Relaxed structures: TiSi3C4

One point defect at a time was put into TiSi3C4: Si vacancy (site 1 of 2); Li interstitial. The perfect cell has 64 atoms. Its lattice was held, and the atoms relaxed.

A neutral Si vacancy (site 1 of 2) in TiSi3C4 (Amm2), 64-atom cell, spin-polarized, relaxed in r2SCAN:
63
Lattice="-6.2648 6.3146 0 6.2648 6.3146 0 0 0 -8.9191" pbc="T T T"
C -1.545 3.123 -8.851
C -1.587 9.438 -8.851
C 1.566 3.116 -8.812
C 1.566 9.455 -8.841
Si -1.573 4.701 -7.824
Si 1.566 4.696 -7.808
Si -4.699 7.855 -7.783
Si -1.592 7.86 -7.816
Si 1.566 7.87 -7.828
Si 4.725 7.86 -7.816
Si -1.559 11.015 -7.824
Si 1.566 11.029 -7.82
C -0.009 7.928 -6.768
C 3.142 7.928 -6.768
C 0.013 1.563 -6.701
C 0.009 4.609 -6.729
C 3.124 4.609 -6.729
C -3.133 4.663 -6.732
C -3.145 7.878 -6.701
C 0.001 10.978 -6.732
Si 0.012 3.083 -5.55
Ti -0.026 6.28 -5.594
Ti 3.158 6.28 -5.594
Si -3.144 9.397 -5.55
Si -0.001 9.427 -5.613
Si 3.133 9.427 -5.613
Ti -6.119 6.236 -5.478
Ti -3.278 6.236 -5.478
C -1.571 3.142 -4.482
C 1.566 9.373 -4.504
C -1.561 9.456 -4.482
C -1.612 6.304 -4.381
C 1.566 6.257 -4.384
C 4.744 6.304 -4.381
C 1.566 3.027 -4.308
Si 1.566 11.006 -3.47
Si -1.504 1.572 -3.392
Si -1.567 4.73 -3.366
Si 1.566 7.838 -3.37
Si -1.628 7.886 -3.392
Si -1.565 11.045 -3.366
Si 1.566 4.708 -3.325
C 1.566 1.958 -3.053
C 0.228 1.504 -2.458
C -3.36 7.819 -2.458
C -3.16 4.814 -2.344
C -0.013 4.793 -2.284
C 3.145 4.793 -2.284
C -0.042 7.808 -2.297
C 3.174 7.808 -2.297
C 0.027 11.128 -2.344
Ti 0.046 3.111 -1.166
Ti 3.087 3.111 -1.166
Ti -3.127 3.158 -1.153
Si -6.201 6.308 -1.192
Si -3.196 6.308 -1.192
Ti -0.005 9.473 -1.153
Si -0.019 6.298 -1.14
Si 3.152 6.298 -1.14
C -4.699 6.292 -0.019
C -1.601 6.305 -0.048
C 1.566 6.288 -0.022
C 4.733 6.305 -0.048

A neutral Si vacancy (site 1 of 2) in TiSi3C4 (Amm2), 64-atom cell, spin-polarized, relaxed in PBEsol:
63
Lattice="-6.2505 6.3058 0 6.2505 6.3058 0 0 0 -8.9036" pbc="T T T"
C -1.539 3.114 -8.843
C 1.563 3.104 -8.795
C -1.586 9.42 -8.843
C 1.563 9.445 -8.833
Si -1.566 4.696 -7.813
Si 1.563 4.692 -7.795
Si -4.688 7.833 -7.771
Si -1.587 7.842 -7.804
Si 4.713 7.842 -7.804
Si 1.563 7.857 -7.817
Si -1.559 11.002 -7.813
Si 1.563 11.021 -7.806
C -0.008 7.918 -6.756
C 3.134 7.918 -6.756
C 0.01 1.55 -6.681
C 0.01 4.597 -6.714
C 3.115 4.597 -6.714
C -3.122 4.663 -6.719
C -3.135 7.855 -6.681
C -0.004 10.969 -6.719
Ti -0.022 6.27 -5.591
Ti 3.147 6.27 -5.591
Si -0.002 9.417 -5.602
Si 3.127 9.417 -5.602
Si 0.016 3.075 -5.532
Ti -6.131 6.228 -5.471
Ti -3.245 6.228 -5.471
Si -3.142 9.381 -5.532
C -1.568 3.137 -4.474
C -1.557 9.443 -4.474
C 1.563 9.37 -4.499
C 1.563 6.246 -4.384
C -1.604 6.295 -4.381
C 4.729 6.295 -4.381
C 1.563 3.003 -4.286
Si 1.563 10.998 -3.466
Si -1.498 1.575 -3.378
Si -1.561 4.717 -3.36
Si 1.563 7.833 -3.365
Si -1.628 7.881 -3.378
Si -1.564 11.023 -3.36
Si 1.563 4.69 -3.315
C 1.563 1.978 -3.026
C 0.231 1.503 -2.458
C -3.356 7.809 -2.458
C -3.157 4.814 -2.346
C -0.014 4.785 -2.278
C 3.139 4.785 -2.278
C -0.041 7.801 -2.292
C 3.166 7.801 -2.292
C 0.032 11.12 -2.346
Ti 0.05 3.104 -1.166
Ti 3.075 3.104 -1.166
Ti -3.119 3.16 -1.157
Si -6.192 6.306 -1.19
Si -3.184 6.306 -1.19
Ti -0.006 9.465 -1.157
Si -0.019 6.29 -1.137
Si 3.144 6.29 -1.137
C -4.688 6.284 -0.02
C -1.597 6.293 -0.048
C 1.563 6.277 -0.021
C 4.722 6.293 -0.048

A neutral Li interstitial in TiSi3C4 (Amm2), 64-atom cell, relaxed in r2SCAN:
{"group": "Cmm2", "cell": {"a": 12.53, "b": 12.629, "c": 8.919}, "sites": [["C", "4d", 0.1233, 0, 0.4934], ["C", "4d", 0.125, 0.5, 0.0039], ["C", "4d", 0.1254, 0.5, 0.493], ["C", "4d", 0.1259, 0, 0.0021], ["C", "4e", 0, 0.1201, 0.2577], ["C", "4e", 0, 0.1326, 0.7614], ["C", "4e", 0, 0.3696, 0.759], ["C", "4e", 0, 0.3811, 0.2594], ["C", "8f", 0.125, 0.2506, 0.9925], ["C", "8f", 0.1253, 0.2511, 0.5046], ["C", "8f", 0.2488, 0.3806, 0.2587], ["C", "8f", 0.25, 0.3693, 0.7589], ["Li", "2a", 0, 0, 0.3752], ["Si", "2a", 0, 0, 0.1203], ["Si", "2b", 0, 0.5, 0.1299], ["Si", "4c", 0.25, 0.25, 0.6311], ["Si", "4d", 0.2496, 0.5, 0.13], ["Si", "4e", 0, 0.2506, 0.6305], ["Si", "8f", 0.1245, 0.376, 0.3786], ["Si", "8f", 0.1249, 0.3751, 0.8781], ["Si", "8f", 0.1258, 0.1262, 0.8785], ["Si", "8f", 0.1291, 0.1289, 0.3785], ["Ti", "2a", 0, 0, 0.6411], ["Ti", "2b", 0, 0.5, 0.6293], ["Ti", "4c", 0.25, 0.25, 0.1283], ["Ti", "4d", 0.2498, 0, 0.6293], ["Ti", "4e", 0, 0.2512, 0.1287]]}

A neutral Li interstitial in TiSi3C4 (Amm2), 64-atom cell, relaxed in PBEsol:
{"group": "Cmm2", "cell": {"a": 12.501, "b": 12.612, "c": 8.904}, "sites": [["C", "4d", 0.1234, 0, 0.4937], ["C", "4d", 0.125, 0.5, 0.0039], ["C", "4d", 0.1254, 0.5, 0.4934], ["C", "4d", 0.126, 0, 0.0022], ["C", "4e", 0, 0.1203, 0.2574], ["C", "4e", 0, 0.1325, 0.7612], ["C", "4e", 0, 0.3699, 0.7588], ["C", "4e", 0, 0.3808, 0.2592], ["C", "8f", 0.125, 0.2506, 0.9928], ["C", "8f", 0.1253, 0.2511, 0.5048], ["C", "8f", 0.2488, 0.3804, 0.2583], ["C", "8f", 0.25, 0.3696, 0.7587], ["Li", "2a", 0, 0, 0.3751], ["Si", "2a", 0, 0, 0.1201], ["Si", "2b", 0, 0.5, 0.1296], ["Si", "4c", 0.25, 0.25, 0.6309], ["Si", "4d", 0.2495, 0.5, 0.1297], ["Si", "4e", 0, 0.2506, 0.6303], ["Si", "8f", 0.1245, 0.3756, 0.3788], ["Si", "8f", 0.1249, 0.3756, 0.8782], ["Si", "8f", 0.1258, 0.1258, 0.8786], ["Si", "8f", 0.1291, 0.1293, 0.3786], ["Ti", "2a", 0, 0, 0.6412], ["Ti", "2b", 0, 0.5, 0.6294], ["Ti", "4c", 0.25, 0.25, 0.1285], ["Ti", "4d", 0.2497, 0, 0.6294], ["Ti", "4e", 0, 0.2512, 0.129]]}
